Ag3AuHg4S4 (P-1)

Ag3AuHg4S4 was derived from AuHgS (C2/m) by replacing 75% of the Au by Ag in an ordered pattern.

r2SCAN: meta-GGA DFT (VASP), gave the structure
G0W0@r2SCAN: many-body GW (VASP), at the r2SCAN geometry
PBEsol: plane-wave DFT (VASP), relaxed for itself

Computing times, on virtual CPUs of a shared Intel Xeon server
Method | k-points | One run
r2SCAN (VASP) | 4×4×4 | 3.3 min on 4 CPUs
PBEsol (VASP) | 4×4×4 | 4.9 min on 1 CPU
HSE06 (VASP) | 3×3×3 | 9.8 min on 16 CPUs
G0W0@r2SCAN (VASP) | 2×2×2 | 16 min on 16 CPUs
evGW0@r2SCAN (VASP) | 2×2×2 | 41 min on 16 CPUs
One run is the wall time to compute the 12-atom cell from scratch, at fixed geometry with those k-points, plus any analysis of its bands, orbitals and charges, which differs between methods.

The cell's proportions changed by 31% as it relaxed. The G0W0@r2SCAN gap is rough, as its basis and k-mesh aren't fully converged. Spin-orbit coupling is left out of the properties listed below, though the crystal holds Hg. The formation energy's elemental references include the S8 molecule.

The crystal is triclinic (P-1). Its primitive cell in extended XYZ format, in Å:
12
Lattice="6.2801 0.0872 0.1543 -0.1035 -6.3654 0.0287 -0.3042 3.2236 -7.3181" pbc="T T T"
S 1.457 -3.171 -5.543
S 4.659 0.093 -5.44
S 1.224 -3.11 -1.655
S 4.405 0.079 -1.632
Ag 1.492 -4.752 0.06
Ag 4.684 -1.526 0.123
Ag 4.632 -4.709 0.137
Au 1.544 -1.57 0.046
Hg 5.571 -3.082 -4.241
Hg 2.501 0.069 -4.304
Hg 3.39 -3.112 -2.802
Hg 0.283 0.016 -2.923

Property | Method and value
Band gap (eV) | r2SCAN gives 1.08, G0W0@r2SCAN gives 1.51, PBEsol gives 0.62
Formation energy (eV/atom) | r2SCAN gives −0.161, PBEsol gives −0.080
Volume per atom (Å³) | r2SCAN gives 24.30, PBEsol gives 22.86
Bulk modulus (GPa) | r2SCAN gives 28, PBEsol gives 32

In r2SCAN the gap is direct in this ordered cell; the valence edge is mainly Ag d and S p. The self-consistent evGW0@r2SCAN in the program VASP gives a band gap of 1.59 eV. The machine-learned potential MACE-MPA-0 disagrees on the volume per atom, giving 26.29 Å³.

At 0 K, PBEsol finds a vibration that is very soft or unstable.